Orthorhombic CuBiTeCl2 from first principles

CuBiTeCl2 was built from CuBiSCl2 (Cmcm) by replacing S by Te.

We optimised the atoms and lattice with plane-wave r2SCAN+D3(BJ) in VASP, keeping the symmetry. We then ran the hybrid HSE06 (VASP) on the result. For comparison we relaxed it with rev-vdW-DF2 (VASP).

Computing times, on virtual CPUs of a shared Intel Xeon server
Method | k-points | One run
r2SCAN+D3(BJ) (VASP) | 6×6×3 | not given
r2SCAN+D3(BJ) (GPAW) | 6×6×3 | 10 min on 8 CPUs
rev-vdW-DF2 (VASP) | 6×6×3 | not given
MS2 (VASP) | 6×6×3 | not given
HSE06 (VASP) | 4×4×2 | not given
One run is the wall time to compute the 10-atom cell from scratch, at fixed geometry with those k-points, plus any analysis of its bands, orbitals and charges, which differs between methods.

A machine-learned potential finds that this structure, once disturbed, distorts and gains at least 41 meV per atom. Spin-orbit coupling is left out of the properties listed below, though the crystal holds Bi and Te.

The crystal is orthorhombic (Cmcm). Its primitive cell in fractional coordinates:
a, b, c = 6.935, 6.935, 8.981 Å; α, β, γ = 90°, 90°, 144.32°
Te 0.0691 0.9309 0.75
Te 0.9309 0.0691 0.25
Cl 0.656 0.344 0.0571
Cl 0.656 0.344 0.4429
Cl 0.344 0.656 0.9429
Cl 0.344 0.656 0.5571
Cu 0 0 0
Cu 0 0 0.5
Bi 0.2745 0.7255 0.25
Bi 0.7255 0.2745 0.75

Cu has 4 Cl at 3.00 and 2 Te at 2.42 Å; Bi has 6 Cl at 2.91 to 3.16 and 2 Te at 2.96 Å.

Property | r2SCAN+D3(BJ) | HSE06 | rev-vdW-DF2
Band gap (eV) | 1.35 | 2.14 | 1.20
Formation energy (eV/atom) | −0.602 | n/a | −0.566
Volume per atom (Å³) | 25.19 | n/a | 25.64
Harmonic-mean electron mass (m_e) | 0.378 | n/a | 0.355
Harmonic-mean hole mass (m_e) | 1.12 | n/a | 1.14

In r2SCAN+D3(BJ) the gap is indirect.

At 0 K, local-orbital optB88-vdW in the program CP2K finds it unstable, with imaginary vibration at the zone centre (down to 42i cm⁻¹).